Relaxed structures: Cu2GaAlSe4

One point defect at a time was put into Cu2GaAlSe4: Cu vacancy (site 1 of 2); Cu vacancy (site 2 of 2); Ga vacancy. The perfect cell has 40 atoms. Its lattice was held, and the atoms relaxed.

A neutral Cu vacancy (site 1 of 2) in Cu2GaAlSe4 (I-4), 40-atom cell, relaxed in PBEsol:
{"group": "I-4", "cell": {"a": 12.44, "c": 11.048}, "sites": [["Al", "2b", 0, 0, 0.5], ["Al", "8g", 0.096, 0.2994, 0.003], ["Cu", "2a", 0, 0, 0], ["Cu", "8g", 0.1012, 0.7999, 0.7491], ["Cu", "8g", 0.1013, 0.3052, 0.4968], ["Ga", "2d", 0, 0.5, 0.75], ["Ga", "8g", 0.0997, 0.7965, 0.2466], ["Se", "8g", 0.0466, 0.6413, 0.1315], ["Se", "8g", 0.047, 0.1493, 0.8747], ["Se", "8g", 0.0501, 0.6522, 0.6229], ["Se", "8g", 0.0519, 0.1519, 0.3762], ["Se", "8g", 0.2473, 0.7486, 0.8769]]}

A neutral Cu vacancy (site 2 of 2) in Cu2GaAlSe4 (I-4), 40-atom cell, relaxed in PBEsol:
{"group": "I-4", "cell": {"a": 12.44, "c": 11.048}, "sites": [["Al", "2b", 0, 0, 0.5], ["Al", "8g", 0.0991, 0.2976, 0.9958], ["Cu", "2c", 0, 0.5, 0.25], ["Cu", "8g", 0.0948, 0.8017, 0.7546], ["Cu", "8g", 0.1006, 0.2996, 0.4997], ["Ga", "2d", 0, 0.5, 0.75], ["Ga", "8g", 0.1027, 0.8029, 0.2472], ["Se", "8g", 0.0476, 0.1418, 0.8834], ["Se", "8g", 0.049, 0.6538, 0.6251], ["Se", "8g", 0.05, 0.6475, 0.1242], ["Se", "8g", 0.0524, 0.1505, 0.3742], ["Se", "8g", 0.247, 0.7504, 0.8757]]}

A neutral Ga vacancy in Cu2GaAlSe4 (I-4), 40-atom cell, relaxed in PBEsol:
{"group": "I-4", "cell": {"a": 12.44, "c": 11.048}, "sites": [["Al", "2a", 0, 0, 0], ["Al", "8g", 0.104, 0.3073, 0.4958], ["Cu", "2b", 0, 0, 0.5], ["Cu", "2d", 0, 0.5, 0.75], ["Cu", "8g", 0.093, 0.2993, 0.0043], ["Cu", "8g", 0.0976, 0.7923, 0.244], ["Ga", "8g", 0.1002, 0.8, 0.7485], ["Se", "8g", 0.0452, 0.6407, 0.1319], ["Se", "8g", 0.0467, 0.151, 0.3763], ["Se", "8g", 0.0509, 0.647, 0.6224], ["Se", "8g", 0.0552, 0.1506, 0.8748], ["Se", "8g", 0.2465, 0.7483, 0.3749]]}
